Tetragonal SrNi4P2 from first principles

The starting structure is a calculated one from the Alexandria database (agm003456723).

Our DFT code relaxed the cell in r2SCAN, with our DFT code's soft PAW datasets, plane waves to 500 eV, Gaussian smearing of 0.1 eV. That geometry also served for the hybrid HSE06 (our DFT code). A copy was also relaxed with PBEsol (our DFT code).

Computing times, on virtual CPUs of a shared AMD EPYC server
Method | k-points | One run
r2SCAN (our DFT code) | 4×4×9 | 59 s on 1 CPU
r2SCAN (VASP) | 4×4×9 | not given
PBEsol (our DFT code) | 4×4×9 | 36 s on 1 CPU
r2SCAN+rVV10 (our DFT code) | 4×4×9 | 54 s on 2 CPUs
HSE06 (our DFT code) | 4×4×9 | 60 s on 6 CPUs
PBEsol+DMFT (w2dynamics) | 10×6×6 | not given
One run is the wall time to compute the 14-atom cell from scratch, at fixed geometry with those k-points, plus any analysis of its bands, orbitals and charges, which differs between methods. DMFT's k-points and times are for primitive cells, which can have fewer atoms, and one run covers its bands and all the iterations of its loop.

The properties listed below are for a state with no moment on Ni. The formation energy's elemental references include orthorhombic P. HSE06 tends to make a metal's bands too wide and its moments too large, so a GGA is often nearer to measurement. The density of states is a broadened average over interpolated bands, and can be 20% or more from the value at the Fermi level itself.

The crystal is tetragonal (P42/mnm). Its primitive cell in POSCAR format:
SrNi4P2
1.0
7.3497 0 0
0 7.3497 0
0 0 3.4983
P Ni Sr
4 8 2
Direct
0.2747 0.2747 0
0.7253 0.7253 0
0.2253 0.7747 0.5
0.7747 0.2253 0.5
0.161 0.5838 0
0.839 0.4162 0
0.9162 0.661 0.5
0.0838 0.339 0.5
0.661 0.9162 0.5
0.339 0.0838 0.5
0.4162 0.839 0
0.5838 0.161 0
0 0 0
0.5 0.5 0.5

Property | Method and value
Formation energy (eV/atom) | r2SCAN gives −0.585, PBEsol gives −0.636
Volume per atom (Å³) | r2SCAN gives 13.50, PBEsol gives 13.19
Bulk modulus (GPa) | PBEsol gives 156
Density of states within 0.4 eV of E_F (states/eV per atom) | r2SCAN gives 0.72, HSE06 gives 0.49, PBEsol gives 0.74
Shear modulus (GPa) | PBEsol gives 75
Debye temperature from elasticity (K) | PBEsol gives 465

It has no band gap in r2SCAN, and the states at the Fermi level are mainly Ni d. It has none in HSE06 either. Dynamical mean-field theory (PBEsol+DMFT in w2dynamics; U = 8.5 eV and J = 0.93 eV on Ni d; a static U of 2 eV on P p) describes the paramagnet at 600 K. Such results depend on U and J, and some true Mott insulators stay metals. The paramagnet is a Fermi liquid. It has a mass enhancement of 1.4 and no large unscreened d moment.

At 0 K, PBEsol finds no imaginary vibration at the zone centre.